Relaxed structures: Sc8As3PSe4

In Sc8As3PSe4, one Se atom in 8 (site 1 of 2) was replaced by B, S or Cl. All runs used one cell of 32 atoms, in which the atoms and the lattice relaxed.

Sc8As3PSe4 (R-3m), relaxed in r2SCAN+SOC:
{"group": "R-3m", "cell": {"a": 7.692, "c": 19.008}, "sites": [["As", "9d", 0, 0.5, 0.5], ["P", "3b", 0, 0, 0.5], ["Sc", "6c", 0, 0, 0.2452], ["Sc", "18h", 0.0065, 0.5033, 0.2439], ["Se", "3a", 0, 0, 0], ["Se", "9e", 0, 0.5, 0]]}

Sc8As3PSe4 (R-3m), relaxed in HISS:
{"group": "R-3m", "cell": {"a": 7.66, "c": 18.937}, "sites": [["As", "9d", 0, 0.5, 0.5], ["P", "3b", 0, 0, 0.5], ["Sc", "6c", 0, 0, 0.2449], ["Sc", "18h", 0.007, 0.5035, 0.2435], ["Se", "3a", 0, 0, 0], ["Se", "9e", 0, 0.5, 0]]}

B substituting for Se (site 1 of 2) in Sc8As3PSe4 (R-3m), 1 in 8, relaxed in r2SCAN:
{"group": "R-3m", "cell": {"a": 7.676, "c": 37.585}, "sites": [["As", "18h", 0.0007, 0.5004, 0.2503], ["B", "3a", 0, 0, 0], ["P", "6c", 0, 0, 0.2528], ["Sc", "6c", 0, 0, 0.1223], ["Sc", "6c", 0, 0, 0.3765], ["Sc", "18h", 0.0114, 0.5057, 0.8793], ["Sc", "18h", 0.0283, 0.5142, 0.6277], ["Se", "3b", 0, 0, 0.5], ["Se", "9d", 0, 0.5, 0.5], ["Se", "9e", 0, 0.5, 0]]}

B substituting for Se (site 1 of 2) in Sc8As3PSe4 (R-3m), 1 in 8, relaxed in PBEsol:
{"group": "R-3m", "cell": {"a": 7.583, "c": 37.113}, "sites": [["As", "18h", 0.0007, 0.5003, 0.2503], ["B", "3a", 0, 0, 0], ["P", "6c", 0, 0, 0.2534], ["Sc", "6c", 0, 0, 0.1226], ["Sc", "6c", 0, 0, 0.3761], ["Sc", "18h", 0.0114, 0.5057, 0.879], ["Sc", "18h", 0.0257, 0.5128, 0.6276], ["Se", "3b", 0, 0, 0.5], ["Se", "9d", 0, 0.5, 0.5], ["Se", "9e", 0, 0.5, 0]]}

B substituting for Se (site 1 of 2) in Sc8As3PSe4 (R-3m), 1 in 8, relaxed in r2SCAN+SOC:
{"group": "R-3m", "cell": {"a": 7.675, "c": 37.583}, "sites": [["As", "18h", 0.0007, 0.5004, 0.2503], ["B", "3a", 0, 0, 0], ["P", "6c", 0, 0, 0.2528], ["Sc", "6c", 0, 0, 0.1223], ["Sc", "6c", 0, 0, 0.3765], ["Sc", "18h", 0.0113, 0.5057, 0.8793], ["Sc", "18h", 0.0284, 0.5142, 0.6277], ["Se", "3b", 0, 0, 0.5], ["Se", "9d", 0, 0.5, 0.5], ["Se", "9e", 0, 0.5, 0]]}

B substituting for Se (site 1 of 2) in Sc8As3PSe4 (R-3m), 1 in 8, relaxed in HSE06:
{"group": "R-3m", "cell": {"a": 7.657, "c": 37.468}, "sites": [["As", "18h", 0.0011, 0.5005, 0.2502], ["B", "3a", 0, 0, 0], ["P", "6c", 0, 0, 0.2531], ["Sc", "6c", 0, 0, 0.1224], ["Sc", "6c", 0, 0, 0.3765], ["Sc", "18h", 0.0122, 0.5061, 0.8794], ["Sc", "18h", 0.0298, 0.5149, 0.6279], ["Se", "3b", 0, 0, 0.5], ["Se", "9d", 0, 0.5, 0.5], ["Se", "9e", 0, 0.5, 0]]}

B substituting for Se (site 1 of 2) in Sc8As3PSe4 (R-3m), 1 in 8, relaxed in HISS:
{"group": "R-3m", "cell": {"a": 7.651, "c": 37.438}, "sites": [["As", "18h", 0.0012, 0.5006, 0.2502], ["B", "3a", 0, 0, 0], ["P", "6c", 0, 0, 0.2529], ["Sc", "6c", 0, 0, 0.1223], ["Sc", "6c", 0, 0, 0.3766], ["Sc", "18h", 0.0121, 0.5061, 0.8794], ["Sc", "18h", 0.0308, 0.5154, 0.6279], ["Se", "3b", 0, 0, 0.5], ["Se", "9d", 0, 0.5, 0.5], ["Se", "9e", 0, 0.5, 0]]}

S substituting for Se (site 1 of 2) in Sc8As3PSe4 (R-3m), 1 in 8, relaxed in r2SCAN:
{"group": "R-3m", "cell": {"a": 7.676, "c": 37.877}, "sites": [["As", "18h", 0.0001, 0.5, 0.7498], ["P", "6c", 0, 0, 0.2511], ["S", "3a", 0, 0, 0], ["Sc", "6c", 0, 0, 0.1226], ["Sc", "6c", 0, 0, 0.3772], ["Sc", "18h", 0.0004, 0.5002, 0.623], ["Sc", "18h", 0.0079, 0.5039, 0.8783], ["Se", "3b", 0, 0, 0.5], ["Se", "9d", 0, 0.5, 0.5], ["Se", "9e", 0, 0.5, 0]]}

S substituting for Se (site 1 of 2) in Sc8As3PSe4 (R-3m), 1 in 8, relaxed in PBEsol:
{"group": "R-3m", "cell": {"a": 7.588, "c": 37.371}, "sites": [["As", "18h", 0, 0.5, 0.2502], ["P", "6c", 0, 0, 0.2513], ["S", "3a", 0, 0, 0], ["Sc", "6c", 0, 0, 0.123], ["Sc", "6c", 0, 0, 0.3768], ["Sc", "18h", 0.001, 0.5005, 0.6235], ["Sc", "18h", 0.0084, 0.5042, 0.878], ["Se", "3b", 0, 0, 0.5], ["Se", "9d", 0, 0.5, 0.5], ["Se", "9e", 0, 0.5, 0]]}

S substituting for Se (site 1 of 2) in Sc8As3PSe4 (R-3m), 1 in 8, relaxed in r2SCAN+SOC:
{"group": "R-3m", "cell": {"a": 7.675, "c": 37.877}, "sites": [["As", "18h", 0.0001, 0.5, 0.7498], ["P", "6c", 0, 0, 0.2511], ["S", "3a", 0, 0, 0], ["Sc", "6c", 0, 0, 0.1226], ["Sc", "6c", 0, 0, 0.3772], ["Sc", "18h", 0.0003, 0.5002, 0.623], ["Sc", "18h", 0.0079, 0.5039, 0.8783], ["Se", "3b", 0, 0, 0.5], ["Se", "9d", 0, 0.5, 0.5], ["Se", "9e", 0, 0.5, 0]]}

S substituting for Se (site 1 of 2) in Sc8As3PSe4 (R-3m), 1 in 8, relaxed in HSE06:
{"group": "R-3m", "cell": {"a": 7.652, "c": 37.773}, "sites": [["As", "18h", 0, 0.5, 0.2502], ["P", "6c", 0, 0, 0.2512], ["S", "3a", 0, 0, 0], ["Sc", "6c", 0, 0, 0.1225], ["Sc", "6c", 0, 0, 0.3772], ["Sc", "18h", 0.0002, 0.5001, 0.6229], ["Sc", "18h", 0.0084, 0.5042, 0.8784], ["Se", "3b", 0, 0, 0.5], ["Se", "9d", 0, 0.5, 0.5], ["Se", "9e", 0, 0.5, 0]]}

S substituting for Se (site 1 of 2) in Sc8As3PSe4 (R-3m), 1 in 8, relaxed in HISS:
{"group": "R-3m", "cell": {"a": 7.644, "c": 37.734}, "sites": [["As", "18h", 0, 0.5, 0.7498], ["P", "6c", 0, 0, 0.2511], ["S", "3a", 0, 0, 0], ["Sc", "6c", 0, 0, 0.1224], ["Sc", "6c", 0, 0, 0.3774], ["Sc", "18h", 0.0001, 0.5, 0.3772], ["Sc", "18h", 0.0083, 0.5042, 0.8785], ["Se", "3b", 0, 0, 0.5], ["Se", "9d", 0, 0.5, 0.5], ["Se", "9e", 0, 0.5, 0]]}

Cl substituting for Se (site 1 of 2) in Sc8As3PSe4 (R-3m), 1 in 8, relaxed in r2SCAN:
{"group": "R-3m", "cell": {"a": 7.694, "c": 38.069}, "sites": [["As", "18h", 0.0014, 0.5007, 0.7495], ["Cl", "3a", 0, 0, 0], ["P", "6c", 0, 0, 0.2485], ["Sc", "6c", 0, 0, 0.1222], ["Sc", "6c", 0, 0, 0.3773], ["Sc", "18h", 0.0055, 0.5027, 0.878], ["Sc", "18h", 0.02, 0.51, 0.3794], ["Se", "3b", 0, 0, 0.5], ["Se", "9d", 0, 0.5, 0.5], ["Se", "9e", 0, 0.5, 0]]}

Cl substituting for Se (site 1 of 2) in Sc8As3PSe4 (R-3m), 1 in 8, relaxed in PBEsol:
{"group": "R-3m", "cell": {"a": 7.606, "c": 37.542}, "sites": [["As", "18h", 0.0013, 0.5007, 0.7496], ["Cl", "3a", 0, 0, 0], ["P", "6c", 0, 0, 0.2486], ["Sc", "6c", 0, 0, 0.1226], ["Sc", "6c", 0, 0, 0.3769], ["Sc", "18h", 0.0056, 0.5028, 0.8777], ["Sc", "18h", 0.0188, 0.5094, 0.3789], ["Se", "3b", 0, 0, 0.5], ["Se", "9d", 0, 0.5, 0.5], ["Se", "9e", 0, 0.5, 0]]}

Cl substituting for Se (site 1 of 2) in Sc8As3PSe4 (R-3m), 1 in 8, relaxed in r2SCAN+SOC:
{"group": "R-3m", "cell": {"a": 7.694, "c": 38.067}, "sites": [["As", "18h", 0.0014, 0.5007, 0.7495], ["Cl", "3a", 0, 0, 0], ["P", "6c", 0, 0, 0.2484], ["Sc", "6c", 0, 0, 0.1222], ["Sc", "6c", 0, 0, 0.3773], ["Sc", "18h", 0.0055, 0.5027, 0.878], ["Sc", "18h", 0.02, 0.51, 0.3794], ["Se", "3b", 0, 0, 0.5], ["Se", "9d", 0, 0.5, 0.5], ["Se", "9e", 0, 0.5, 0]]}

Cl substituting for Se (site 1 of 2) in Sc8As3PSe4 (R-3m), 1 in 8, relaxed in HSE06:
{"group": "R-3m", "cell": {"a": 7.673, "c": 37.988}, "sites": [["As", "18h", 0.0017, 0.5008, 0.7495], ["Cl", "3a", 0, 0, 0], ["P", "6c", 0, 0, 0.2482], ["Sc", "6c", 0, 0, 0.1221], ["Sc", "6c", 0, 0, 0.3774], ["Sc", "18h", 0.006, 0.503, 0.8782], ["Sc", "18h", 0.022, 0.511, 0.3796], ["Se", "3b", 0, 0, 0.5], ["Se", "9d", 0, 0.5, 0.5], ["Se", "9e", 0, 0.5, 0]]}

Cl substituting for Se (site 1 of 2) in Sc8As3PSe4 (R-3m), 1 in 8, relaxed in HISS:
{"group": "R-3m", "cell": {"a": 7.664, "c": 37.942}, "sites": [["As", "18h", 0.0018, 0.5009, 0.7494], ["Cl", "3a", 0, 0, 0], ["P", "6c", 0, 0, 0.2481], ["Sc", "6c", 0, 0, 0.122], ["Sc", "6c", 0, 0, 0.3775], ["Sc", "18h", 0.0061, 0.5031, 0.8783], ["Sc", "18h", 0.0224, 0.5112, 0.3797], ["Se", "3b", 0, 0, 0.5], ["Se", "9d", 0, 0.5, 0.5], ["Se", "9e", 0, 0.5, 0]]}
